Relaxed structures: Pt2Ag

Superlattices of Pt2Ag and Rh2Ag were built with (11-20) interfaces. Each has n planes of Pt and then n of Rh, and n was varied. Indices refer to the conventional cell of the ordered crystal (P-3m1). On the cubic axes of the simpler crystal in which Ag and Pt aren't told apart, (11-20) is of the type {110}. Each stands free: its atoms and lattice relaxed, so the two kinds of layer share one in-plane lattice. The two pure crystals are given unstrained, in the same structure.

Pt2Ag (P-3m1), relaxed in r2SCAN (our DFT code):
{"group": "P-3m1", "cell": {"a": 2.775, "c": 7.087}, "sites": [["Ag", "1a", 0, 0, 0], ["Pt", "2d", "1/3", "2/3", 0.3345]]}

Pt2Ag (P-3m1), relaxed in PBEsol (our DFT code):
{"group": "P-3m1", "cell": {"a": 2.761, "c": 6.999}, "sites": [["Ag", "1a", 0, 0, 0], ["Pt", "2d", "1/3", "2/3", 0.3347]]}

Pt2Ag (P-3m1), relaxed in BLYP (Quantum ESPRESSO):
{"group": "P-3m1", "cell": {"a": 2.849, "c": 7.319}, "sites": [["Ag", "1a", 0, 0, 0], ["Pt", "2d", "1/3", "2/3", 0.3348]]}

Pt2Ag (P-3m1), relaxed in rMS-RPBEl (VASP):
{"group": "P-3m1", "cell": {"a": 2.762, "c": 7.034}, "sites": [["Ag", "1a", 0, 0, 0], ["Pt", "2d", "1/3", "2/3", 0.3358]]}

Pt2Ag (P-3m1), relaxed in revTPSS (VASP):
{"group": "P-3m1", "cell": {"a": 2.763, "c": 6.991}, "sites": [["Ag", "1a", 0, 0, 0], ["Pt", "2d", "1/3", "2/3", 0.3347]]}

Pt2Ag (P-3m1), relaxed in HSE06 (our DFT code):
{"group": "P-3m1", "cell": {"a": 2.752, "c": 7.201}, "sites": [["Ag", "1a", 0, 0, 0], ["Pt", "2d", "1/3", "2/3", 0.3338]]}

RhPtAg (P2/m), 1 + 1 superlattice, relaxed in PBEsol (our DFT code):
{"group": "P2/m", "cell": {"a": 4.747, "b": 2.738, "c": 6.899, "beta": 90.19}, "sites": [["Ag", "1a", 0, 0, 0], ["Ag", "1e", 0.5, 0.5, 0], ["Pt", "2n", 0.1655, 0.5, 0.6634], ["Rh", "2m", 0.3341, 0, 0.3446]]}

RhPtAg (P2/m), 1 + 1 superlattice, relaxed in BLYP (Quantum ESPRESSO):
{"group": "P2/m", "cell": {"a": 4.906, "b": 2.829, "c": 7.201, "beta": 90.28}, "sites": [["Ag", "1a", 0, 0, 0], ["Ag", "1e", 0.5, 0.5, 0], ["Pt", "2n", 0.1643, 0.5, 0.664], ["Rh", "2m", 0.3342, 0, 0.3488]]}

RhPtAg (P2/m), 1 + 1 superlattice, relaxed in rMS-RPBEl (VASP):
{"group": "P2/m", "cell": {"a": 4.761, "b": 2.747, "c": 6.94, "beta": 90.23}, "sites": [["Ag", "1a", 0, 0, 0], ["Ag", "1e", 0.5, 0.5, 0], ["Pt", "2n", 0.1656, 0.5, 0.6629], ["Rh", "2m", 0.3335, 0, 0.3462]]}

RhPtAg (P2/m), 1 + 1 superlattice, relaxed in revTPSS (VASP):
{"group": "P2/m", "cell": {"a": 4.748, "b": 2.739, "c": 6.898, "beta": 90.19}, "sites": [["Ag", "1a", 0, 0, 0], ["Ag", "1e", 0.5, 0.5, 0], ["Pt", "2n", 0.1656, 0.5, 0.6635], ["Rh", "2m", 0.3342, 0, 0.3441]]}

RhPtAg (P2/m), 1 + 1 superlattice, relaxed in HSE06 (our DFT code):
{"group": "P2/m", "cell": {"a": 4.756, "b": 2.755, "c": 6.988, "beta": 90.28}, "sites": [["Ag", "1a", 0, 0, 0], ["Ag", "1e", 0.5, 0.5, 0], ["Pt", "2n", 0.1616, 0.5, 0.665], ["Rh", "2m", 0.3387, 0, 0.351]]}

RhPtAg (P2/c), 2 + 2 superlattice, relaxed in PBEsol (our DFT code):
{"group": "P2/c", "cell": {"a": 6.9, "b": 5.478, "c": 4.746, "beta": 90.03}, "sites": [["Ag", "2e", 0, 0.1235, 0.25], ["Ag", "2e", 0, 0.3733, 0.75], ["Pt", "4g", 0.3361, 0.3727, 0.4175], ["Rh", "4g", 0.3455, 0.1219, 0.9145]]}

RhPtAg (P2/c), 2 + 2 superlattice, relaxed in rMS-RPBEl (VASP):
{"group": "P2/c", "cell": {"a": 6.935, "b": 5.494, "c": 4.763, "beta": 90.08}, "sites": [["Ag", "2e", 0, 0.1264, 0.75], ["Ag", "2e", 0, 0.376, 0.25], ["Pt", "4g", 0.3372, 0.1264, 0.0824], ["Rh", "4g", 0.3463, 0.3778, 0.5843]]}

Rh2Ag (P-3m1), relaxed in r2SCAN (our DFT code):
{"group": "P-3m1", "cell": {"a": 2.733, "c": 6.87}, "sites": [["Ag", "1a", 0, 0, 0], ["Rh", "2d", "1/3", "2/3", 0.3474]]}

Rh2Ag (P-3m1), relaxed in BLYP (Quantum ESPRESSO):
{"group": "P-3m1", "cell": {"a": 2.807, "c": 7.089}, "sites": [["Ag", "1a", 0, 0, 0], ["Rh", "2d", "1/3", "2/3", 0.3487]]}

Rh2Ag (P-3m1), relaxed in rMS-RPBEl (VASP):
{"group": "P-3m1", "cell": {"a": 2.731, "c": 6.853}, "sites": [["Ag", "1a", 0, 0, 0], ["Rh", "2d", "1/3", "2/3", 0.3471]]}

Rh2Ag (P-3m1), relaxed in revTPSS (VASP):
{"group": "P-3m1", "cell": {"a": 2.719, "c": 6.797}, "sites": [["Ag", "1a", 0, 0, 0], ["Rh", "2d", "1/3", "2/3", 0.3461]]}

Rh2Ag (P-3m1), relaxed in HSE06 (our DFT code):
{"group": "P-3m1", "cell": {"a": 2.728, "c": 6.872}, "sites": [["Ag", "1a", 0, 0, 0], ["Rh", "2d", "1/3", "2/3", 0.3498]]}
